Relaxed structures: MoNiAg2Al6

Hydrostatic pressure was applied to MoNiAg2Al6. The atoms and the lattice relaxed at each pressure.

MoNiAg2Al6 (Amm2), unstable to distortion according to a learned potential, relaxed in HISS:
{"group": "Amm2", "cell": {"a": 4.477, "b": 4.445, "c": 14.972}, "sites": [["Ag", "2a", 0, 0, 0.4016], ["Ag", "2b", 0.5, 0, 0.1033], ["Al", "2a", 0, 0, 0.1958], ["Al", "2a", 0, 0, 0.8014], ["Al", "2a", 0, 0, 0.9999], ["Al", "2b", 0.5, 0, 0.3125], ["Al", "2b", 0.5, 0, 0.5015], ["Al", "2b", 0.5, 0, 0.703], ["Mo", "2a", 0, 0, 0.605], ["Ni", "2b", 0.5, 0, 0.876]]}

MoNiAg2Al6 (Amm2), unstable to distortion according to a learned potential, relaxed in HSE06:
{"group": "Amm2", "cell": {"a": 4.498, "b": 4.464, "c": 14.964}, "sites": [["Ag", "2a", 0, 0, 0.4018], ["Ag", "2b", 0.5, 0, 0.1029], ["Al", "2a", 0, 0, 0.1957], ["Al", "2a", 0, 0, 0.8013], ["Al", "2a", 0, 0, 0.9997], ["Al", "2b", 0.5, 0, 0.3127], ["Al", "2b", 0.5, 0, 0.5015], ["Al", "2b", 0.5, 0, 0.7029], ["Mo", "2a", 0, 0, 0.6052], ["Ni", "2b", 0.5, 0, 0.8764]]}

MoNiAg2Al6 (Amm2), at 3 GPa, relaxed in r2SCAN:
{"group": "Amm2", "cell": {"a": 4.442, "b": 4.414, "c": 14.858}, "sites": [["Ag", "2a", 0, 0, 0.4015], ["Ag", "2b", 0.5, 0, 0.1001], ["Al", "2a", 0, 0, 0.1964], ["Al", "2a", 0, 0, 0.8016], ["Al", "2a", 0, 0, 0.998], ["Al", "2b", 0.5, 0, 0.3121], ["Al", "2b", 0.5, 0, 0.4998], ["Al", "2b", 0.5, 0, 0.7029], ["Mo", "2a", 0, 0, 0.6053], ["Ni", "2b", 0.5, 0, 0.8823]]}

MoNiAg2Al6 (Amm2), at 3 GPa, relaxed in PBEsol:
{"group": "Amm2", "cell": {"a": 4.446, "b": 4.417, "c": 14.756}, "sites": [["Ag", "2a", 0, 0, 0.4016], ["Ag", "2b", 0.5, 0, 0.1001], ["Al", "2a", 0, 0, 0.1961], ["Al", "2a", 0, 0, 0.8016], ["Al", "2a", 0, 0, 0.9978], ["Al", "2b", 0.5, 0, 0.3124], ["Al", "2b", 0.5, 0, 0.5001], ["Al", "2b", 0.5, 0, 0.7025], ["Mo", "2a", 0, 0, 0.6053], ["Ni", "2b", 0.5, 0, 0.8825]]}

MoNiAg2Al6 (Amm2), at 3 GPa, relaxed in HISS:
{"group": "Amm2", "cell": {"a": 4.443, "b": 4.411, "c": 14.855}, "sites": [["Ag", "2a", 0, 0, 0.4013], ["Ag", "2b", 0.5, 0, 0.1027], ["Al", "2a", 0, 0, 0.1962], ["Al", "2a", 0, 0, 0.8015], ["Al", "2a", 0, 0, 0.9993], ["Al", "2b", 0.5, 0, 0.3123], ["Al", "2b", 0.5, 0, 0.501], ["Al", "2b", 0.5, 0, 0.7029], ["Mo", "2a", 0, 0, 0.605], ["Ni", "2b", 0.5, 0, 0.8778]]}

MoNiAg2Al6 (Amm2), at 3 GPa, relaxed in HSE06:
{"group": "Amm2", "cell": {"a": 4.462, "b": 4.427, "c": 14.849}, "sites": [["Ag", "2a", 0, 0, 0.4014], ["Ag", "2b", 0.5, 0, 0.1022], ["Al", "2a", 0, 0, 0.1961], ["Al", "2a", 0, 0, 0.8014], ["Al", "2a", 0, 0, 0.999], ["Al", "2b", 0.5, 0, 0.3124], ["Al", "2b", 0.5, 0, 0.5009], ["Al", "2b", 0.5, 0, 0.7029], ["Mo", "2a", 0, 0, 0.6052], ["Ni", "2b", 0.5, 0, 0.8784]]}

MoNiAg2Al6 (Amm2), at 6 GPa, relaxed in r2SCAN:
{"group": "Amm2", "cell": {"a": 4.408, "b": 4.382, "c": 14.776}, "sites": [["Ag", "2a", 0, 0, 0.4013], ["Ag", "2b", 0.5, 0, 0.0997], ["Al", "2a", 0, 0, 0.1967], ["Al", "2a", 0, 0, 0.8017], ["Al", "2a", 0, 0, 0.9977], ["Al", "2b", 0.5, 0, 0.3118], ["Al", "2b", 0.5, 0, 0.4994], ["Al", "2b", 0.5, 0, 0.7028], ["Mo", "2a", 0, 0, 0.6052], ["Ni", "2b", 0.5, 0, 0.8837]]}

MoNiAg2Al6 (Amm2), at 6 GPa, relaxed in PBEsol:
{"group": "Amm2", "cell": {"a": 4.41, "b": 4.383, "c": 14.683}, "sites": [["Ag", "2a", 0, 0, 0.4014], ["Ag", "2b", 0.5, 0, 0.0996], ["Al", "2a", 0, 0, 0.1964], ["Al", "2a", 0, 0, 0.8017], ["Al", "2a", 0, 0, 0.9976], ["Al", "2b", 0.5, 0, 0.312], ["Al", "2b", 0.5, 0, 0.4997], ["Al", "2b", 0.5, 0, 0.7024], ["Mo", "2a", 0, 0, 0.6052], ["Ni", "2b", 0.5, 0, 0.8838]]}

MoNiAg2Al6 (Amm2), at 6 GPa, relaxed in HISS:
{"group": "Amm2", "cell": {"a": 4.412, "b": 4.379, "c": 14.755}, "sites": [["Ag", "2a", 0, 0, 0.401], ["Ag", "2b", 0.5, 0, 0.1023], ["Al", "2a", 0, 0, 0.1965], ["Al", "2a", 0, 0, 0.8016], ["Al", "2a", 0, 0, 0.9989], ["Al", "2b", 0.5, 0, 0.312], ["Al", "2b", 0.5, 0, 0.5007], ["Al", "2b", 0.5, 0, 0.7028], ["Mo", "2a", 0, 0, 0.605], ["Ni", "2b", 0.5, 0, 0.8793]]}

MoNiAg2Al6 (Amm2), at 6 GPa, relaxed in HSE06:
{"group": "Amm2", "cell": {"a": 4.428, "b": 4.394, "c": 14.751}, "sites": [["Ag", "2a", 0, 0, 0.4011], ["Ag", "2b", 0.5, 0, 0.1017], ["Al", "2a", 0, 0, 0.1964], ["Al", "2a", 0, 0, 0.8015], ["Al", "2a", 0, 0, 0.9986], ["Al", "2b", 0.5, 0, 0.3122], ["Al", "2b", 0.5, 0, 0.5005], ["Al", "2b", 0.5, 0, 0.7028], ["Mo", "2a", 0, 0, 0.6052], ["Ni", "2b", 0.5, 0, 0.88]]}

MoNiAg2Al6 (Amm2), at 9 GPa, relaxed in r2SCAN:
{"group": "Amm2", "cell": {"a": 4.378, "b": 4.352, "c": 14.7}, "sites": [["Ag", "2a", 0, 0, 0.4011], ["Ag", "2b", 0.5, 0, 0.0994], ["Al", "2a", 0, 0, 0.197], ["Al", "2a", 0, 0, 0.8017], ["Al", "2a", 0, 0, 0.9975], ["Al", "2b", 0.5, 0, 0.3115], ["Al", "2b", 0.5, 0, 0.4992], ["Al", "2b", 0.5, 0, 0.7028], ["Mo", "2a", 0, 0, 0.6052], ["Ni", "2b", 0.5, 0, 0.8847]]}

MoNiAg2Al6 (Amm2), at 9 GPa, relaxed in PBEsol:
{"group": "Amm2", "cell": {"a": 4.378, "b": 4.353, "c": 14.605}, "sites": [["Ag", "2a", 0, 0, 0.4012], ["Ag", "2b", 0.5, 0, 0.0994], ["Al", "2a", 0, 0, 0.1967], ["Al", "2a", 0, 0, 0.8018], ["Al", "2a", 0, 0, 0.9973], ["Al", "2b", 0.5, 0, 0.3117], ["Al", "2b", 0.5, 0, 0.4994], ["Al", "2b", 0.5, 0, 0.7024], ["Mo", "2a", 0, 0, 0.6052], ["Ni", "2b", 0.5, 0, 0.8849]]}

MoNiAg2Al6 (Amm2), at 9 GPa, relaxed in HISS:
{"group": "Amm2", "cell": {"a": 4.383, "b": 4.351, "c": 14.667}, "sites": [["Ag", "2a", 0, 0, 0.4008], ["Ag", "2b", 0.5, 0, 0.1019], ["Al", "2a", 0, 0, 0.1967], ["Al", "2a", 0, 0, 0.8016], ["Al", "2a", 0, 0, 0.9986], ["Al", "2b", 0.5, 0, 0.3118], ["Al", "2b", 0.5, 0, 0.5003], ["Al", "2b", 0.5, 0, 0.7028], ["Mo", "2a", 0, 0, 0.605], ["Ni", "2b", 0.5, 0, 0.8805]]}

MoNiAg2Al6 (Amm2), at 9 GPa, relaxed in HSE06:
{"group": "Amm2", "cell": {"a": 4.396, "b": 4.365, "c": 14.668}, "sites": [["Ag", "2a", 0, 0, 0.401], ["Ag", "2b", 0.5, 0, 0.1013], ["Al", "2a", 0, 0, 0.1966], ["Al", "2a", 0, 0, 0.8016], ["Al", "2a", 0, 0, 0.9982], ["Al", "2b", 0.5, 0, 0.3119], ["Al", "2b", 0.5, 0, 0.5002], ["Al", "2b", 0.5, 0, 0.7027], ["Mo", "2a", 0, 0, 0.6051], ["Ni", "2b", 0.5, 0, 0.8812]]}
